Relaxed structures: TiReS4

In TiReS4, every Ti atom was replaced by Nb or W. Each began in the structure of TiReS4, and the atoms and the lattice relaxed within its symmetry.

WReS4 (P-6m2), held on the lattice of TiReS4, relaxed in rev-vdW-DF2 (VASP):
{"group": "P-6m2", "cell": {"a": 3.284, "c": 11.741}, "sites": [["Re", "1c", "1/3", "2/3", 0], ["S", "2h", "1/3", "2/3", 0.3694], ["S", "2i", "2/3", "1/3", 0.1246], ["W", "1f", "2/3", "1/3", 0.5]]}
